Tetragonal Mn5Pd from first principles

Mn5Pd was built from Ti5Pd (P4/mmm) by replacing Ti by Mn.

Method
We optimised the atoms and lattice with plane-wave PBEsol, keeping the symmetry.

Computing times, on virtual CPUs of a shared AMD EPYC server
Method | k-points | One run
PBEsol | 15×15×4 | 74 s on 1 CPU
One run is the wall time to compute the 6-atom cell from scratch, at fixed geometry with those k-points, plus any analysis of its bands, orbitals and charges, which differs between methods.

Bulk Mn5Pd was computed with parallel spins. At its relaxed geometry under PBEsol, the lower of two antiparallel starts ends within 15 meV per magnetic atom, so the true order is left open.

Structure
The crystal is tetragonal (P4/mmm). Its primitive cell in POSCAR format:
Mn5Pd
1.0
2.5733 0 0
0 2.5733 0
0 0 10.4431
Mn Pd
5 1
Direct
0 0 0
0 0 0.3136
0 0 0.6864
0.5 0.5 0.1561
0.5 0.5 0.8439
0.5 0.5 0.5

Properties
Property | PBEsol

r2SCAN in a DFT program has no result, as it relaxes the crystal to another structure. The hybrid HSE06 in a DFT program has no result, as it relaxes the crystal to another structure.

Stability
At 0 K, PBEsol finds no imaginary vibration at the zone centre. In PBEsol it is unstable against its elements.